Relaxed structures: Hf2Zr2TiN5

Shear strain was applied to Hf2Zr2TiN5 between [001] and [110]. The strain is the decrease of the right angle between them, in hundredths of a radian. Only the atoms relaxed in the strained cells.

Hf2Zr2TiN5 (I4mm), +1.2% shear strain between [001] and [110], relaxed in LDA (VASP):
{"group": "Cm", "cell": {"a": 4.45, "b": 4.45, "c": 11.301, "beta": 100.67}, "sites": [["Hf", "2a", 0.3005, 0.5, 0.6009], ["Hf", "2a", 0.4031, 0, 0.8074], ["N", "2a", 0.0968, 0, 0.1929], ["N", "2a", 0.2006, 0.5, 0.4005], ["N", "2a", 0.3024, 0, 0.6047], ["N", "2a", 0.4015, 0.5, 0.804], ["N", "2a", 0.4988, 0, 0.9981], ["Ti", "2a", 0.4998, 0.5, 0.9997], ["Zr", "2a", 0.0968, 0.5, 0.1928], ["Zr", "2a", 0.1998, 0, 0.399]]}

Hf2Zr2TiN5 (I4mm), +2.4% shear strain between [001] and [110], relaxed in LDA (VASP):
{"group": "Cm", "cell": {"a": 4.45, "b": 4.45, "c": 11.275, "beta": 100.0}, "sites": [["Hf", "2a", 0.3005, 0.5, 0.6009], ["Hf", "2a", 0.4025, 0, 0.8074], ["N", "2a", 0.0971, 0, 0.1929], ["N", "2a", 0.2009, 0.5, 0.4005], ["N", "2a", 0.3024, 0, 0.6047], ["N", "2a", 0.401, 0.5, 0.804], ["N", "2a", 0.4986, 0, 0.9981], ["Ti", "2a", 0.4997, 0.5, 0.9997], ["Zr", "2a", 0.0972, 0.5, 0.1928], ["Zr", "2a", 0.2001, 0, 0.399]]}

Hf2Zr2TiN5 (I4mm), +3.6% shear strain between [001] and [110], relaxed in LDA (VASP):
{"group": "Cm", "cell": {"a": 4.451, "b": 4.45, "c": 11.25, "beta": 99.34}, "sites": [["Hf", "2a", 0.3005, 0.5, 0.6009], ["Hf", "2a", 0.4019, 0, 0.8074], ["N", "2a", 0.0974, 0, 0.1929], ["N", "2a", 0.2013, 0.5, 0.4005], ["N", "2a", 0.3024, 0, 0.6047], ["N", "2a", 0.4005, 0.5, 0.804], ["N", "2a", 0.4984, 0, 0.9981], ["Ti", "2a", 0.4996, 0.5, 0.9997], ["Zr", "2a", 0.0976, 0.5, 0.1928], ["Zr", "2a", 0.2004, 0, 0.399]]}
